Relaxed structures: Ga2Al2SiO8

One point defect at a time was put into Ga2Al2SiO8: O vacancy (next to 1 Ga and 2 Si); O vacancy (next to 2 Al and 1 Si); Al vacancy. The perfect cell has 26 atoms. Its lattice was held, and the atoms relaxed.

A neutral O vacancy (next to 1 Ga and 2 Si) in Ga2Al2SiO8 (C2/m), 26-atom cell, relaxed in PBEsol (VASP):
25
Lattice="0 -5.7888 0 5.9987 -1.4472 -0.0317 0.6503 1.4472 7.4384" pbc="T T T"
O 5.027 -2.887 0.396
O 4.898 -5.787 0.475
O 0.725 -2.879 1.539
O 0.736 -0.014 1.527
Ga 4.059 -2.895 2.01
Ga 3.993 -5.789 2.124
O 2.954 -4.32 2.169
O 2.952 -1.468 2.158
Al 1.156 -4.354 2.691
Al 1.145 -1.436 2.694
O 5.318 -5.783 3.411
O 5.288 -2.903 3.413
O 1.347 -2.893 3.955
O 1.344 -0.004 3.969
Al 5.487 -4.349 4.722
Al 5.521 -1.443 4.723
O 3.681 -4.391 5.173
O 3.694 -1.404 5.158
Ga 2.667 -2.892 5.304
O 5.962 -5.79 5.823
O 5.941 -2.896 5.823
Ga 2.513 -0.012 5.755
O 1.709 -2.892 6.924
Si 6.613 -5.702 7.402
Si 6.625 -2.966 7.398

A neutral O vacancy (next to 2 Al and 1 Si) in Ga2Al2SiO8 (C2/m), 26-atom cell, relaxed in PBEsol (VASP):
25
Lattice="0 -5.7888 0 5.9987 -1.4472 -0.0317 0.6503 1.4472 7.4384" pbc="T T T"
Si 0.002 -2.895 0.002
Si 0.043 -0.001 0.082
O 4.912 -5.761 0.45
O 4.911 -2.924 0.453
O 0.682 -2.896 1.595
Ga 3.995 -2.895 2.048
Ga 4.015 -5.788 2.053
O 2.918 -4.352 2.219
O 2.915 -1.436 2.196
Al 1.109 -4.346 2.657
Al 1.1 -1.44 2.653
O 5.298 -5.798 3.429
O 5.291 -2.882 3.416
O 1.345 0 3.929
O 1.347 -2.894 3.969
Al 5.539 -4.35 4.754
Al 5.523 -1.44 4.75
O 3.704 -1.444 5.149
O 3.706 -4.344 5.163
Ga 2.619 0 5.348
Ga 2.624 -2.893 5.354
O 6.002 -5.793 5.844
O 5.979 -2.891 5.808
O 1.759 -2.874 6.986
O 1.76 -0.021 6.983

A neutral Al vacancy in Ga2Al2SiO8 (C2/m), 26-atom cell, spin-polarized, relaxed in PBEsol (VASP):
25
Lattice="0 -5.7888 0 5.9987 -1.4472 -0.0317 0.6503 1.4472 7.4384" pbc="T T T"
Si 5.973 -4.32 0.021
Si 5.965 -1.47 0.029
O 4.878 -2.905 0.408
O 4.916 -5.779 0.509
O 0.745 -2.89 1.563
O 0.649 -0.013 1.607
Ga 3.973 -2.913 2.045
Ga 3.973 -5.79 2.108
O 2.879 -4.347 2.135
O 2.923 -1.461 2.197
Al 1.095 -4.363 2.728
Al 1.107 -1.437 2.735
O 5.299 -3.065 3.312
O 5.311 -5.645 3.354
O 1.481 -0.001 3.886
O 1.394 -2.9 3.957
Al 5.457 -4.339 4.658
O 3.695 -4.342 5.217
Ga 2.673 -2.853 5.311
O 3.712 -1.409 5.309
Ga 2.588 -0.007 5.35
O 6.107 -3.079 5.847
O 6.091 -5.589 5.862
O 1.719 -2.913 6.97
O 1.66 0.022 6.963
